Crystal record: Ca2ZrTiO6 (Amm2)

This crystal was built from Ba2ZrTiO6 (Amm2; itself made from BaTiO3 by substitution) by replacing Ba by Pb, then replacing Pb by Ca, then relaxing it anew from a structure of space group Amm2.

We optimised the atoms and lattice with plane-wave PBEsol in GPAW, keeping the symmetry. We then ran G0W0@PBE (VASP) on the result. For comparison we relaxed it with the machine-learned potential SevenNet-l3i5.

Computing times, on virtual CPUs of a shared server
Method | k-points | One run
PBEsol (GPAW) | 6×4×4 | 4.3 min on 2 CPUs
rSCAN (VASP) | 6×4×4 | not given
HSE06 (VASP) | 3×3×3 | not given
G0W0@PBE (VASP) | 3×2×2 | not given
SevenNet-l3i5 | n/a | under 1 s on 1 CPU
One run is the wall time to compute the 10-atom cell from scratch, at fixed geometry with those k-points, plus any analysis of its bands, orbitals and charges, which differs between methods.

A machine-learned potential finds that this structure, once disturbed, distorts and gains at least 67 meV per atom. The G0W0@PBE k-mesh misses a band edge, which was reached by a step of 0.20 eV along the PBEsol bands.

The crystal is orthorhombic (Amm2). Its primitive cell in extended XYZ format, in Å:
10
Lattice="3.9035 0 0 0 3.9138 4.2241 0 -3.9138 4.2241" pbc="T T T"
O 1.952 0 8.364
O 0 1.889 4.292
O 0 0 2.347
O 1.952 0 4.361
O 0 -1.889 4.292
O 0 0 6.48
Ti 0 0 4.7
Zr 0 0 0.394
Ca 1.952 -1.847 2.914
Ca 1.952 1.847 2.914

Property | Method and value
Band gap (eV) | PBEsol gives 2.77, G0W0@PBE gives 4.71
Formation energy (eV/atom) | PBEsol gives −3.211, SevenNet-l3i5 gives −3.109
Volume per atom (Å³) | PBEsol gives 12.91, SevenNet-l3i5 gives 14.22
Harmonic-mean electron mass (m_e) | PBEsol gives 0.778
Highest TO phonon at Γ (cm⁻¹) | SevenNet-l3i5 gives 789

In PBEsol the gap is nearly direct; the valence edge is mainly O p; the conduction edge is mainly Ti d and Zr d. The force field rigid-ion Morse disagrees on the highest TO phonon at Γ, giving 1024 cm⁻¹.

At 0 K, PBEsol in the program VASP finds it unstable, with imaginary vibration at the zone centre (down to 132i cm⁻¹).